Relaxed structures: Li3SbS4

In Li3SbS4, every S atom was replaced by Se or Te. Each began in the structure of Li3SbS4, and the atoms and the lattice relaxed within its symmetry.

Li3SbS4 (I-42m), relaxed in r2SCAN+D3(BJ)-ATM:
{"group": "I-42m", "cell": {"a": 5.608, "c": 10.839}, "sites": [["Li", "2a", 0, 0, 0], ["Li", "4d", 0, 0.5, 0.25], ["S", "8i", 0.2405, 0.2405, 0.374], ["Sb", "2b", 0, 0, 0.5]]}

Li3SbSe4 (I-42m), relaxed in r2SCAN:
{"group": "I-42m", "cell": {"a": 5.972, "c": 11.367}, "sites": [["Li", "2a", 0, 0, 0], ["Li", "4d", 0, 0.5, 0.25], ["Sb", "2b", 0, 0, 0.5], ["Se", "8i", 0.2403, 0.2403, 0.372]]}

Li3SbSe4 (I-42m), relaxed in PBEsol:
{"group": "I-42m", "cell": {"a": 5.955, "c": 11.151}, "sites": [["Li", "2a", 0, 0, 0], ["Li", "4d", 0, 0.5, 0.25], ["Sb", "2b", 0, 0, 0.5], ["Se", "8i", 0.2419, 0.2419, 0.3697]]}

Li3SbTe4 (I-42m), relaxed in r2SCAN:
{"group": "I-42m", "cell": {"a": 6.514, "c": 12.229}, "sites": [["Li", "2a", 0, 0, 0], ["Li", "4d", 0, 0.5, 0.25], ["Sb", "2b", 0, 0, 0.5], ["Te", "8i", 0.2417, 0.2417, 0.3692]]}

Li3SbTe4 (I-42m), relaxed in PBEsol:
{"group": "I-42m", "cell": {"a": 6.481, "c": 11.872}, "sites": [["Li", "2a", 0, 0, 0], ["Li", "4d", 0, 0.5, 0.25], ["Sb", "2b", 0, 0, 0.5], ["Te", "8i", 0.2436, 0.2436, 0.3659]]}

Li3SbTe4 (I-42m), relaxed in r2SCAN+D3(BJ)-ATM:
{"group": "I-42m", "cell": {"a": 6.451, "c": 12.139}, "sites": [["Li", "2a", 0, 0, 0], ["Li", "4d", 0, 0.5, 0.25], ["Sb", "2b", 0, 0, 0.5], ["Te", "8i", 0.2437, 0.2437, 0.3687]]}

Li3SbSe4 (I-42m), held on the lattice of Li3SbS4, relaxed in r2SCAN:
{"group": "I-42m", "cell": {"a": 5.654, "c": 10.911}, "sites": [["Li", "2a", 0, 0, 0], ["Li", "4d", 0, 0.5, 0.25], ["Sb", "2b", 0, 0, 0.5], ["Se", "8i", 0.2491, 0.2491, 0.8689]]}

Li3SbSe4 (I-42m), held on the lattice of Li3SbS4, relaxed in PBEsol:
{"group": "I-42m", "cell": {"a": 5.628, "c": 10.786}, "sites": [["Li", "2a", 0, 0, 0], ["Li", "4d", 0, 0.5, 0.25], ["Sb", "2b", 0, 0, 0.5], ["Se", "8i", 0.2471, 0.2471, 0.867]]}
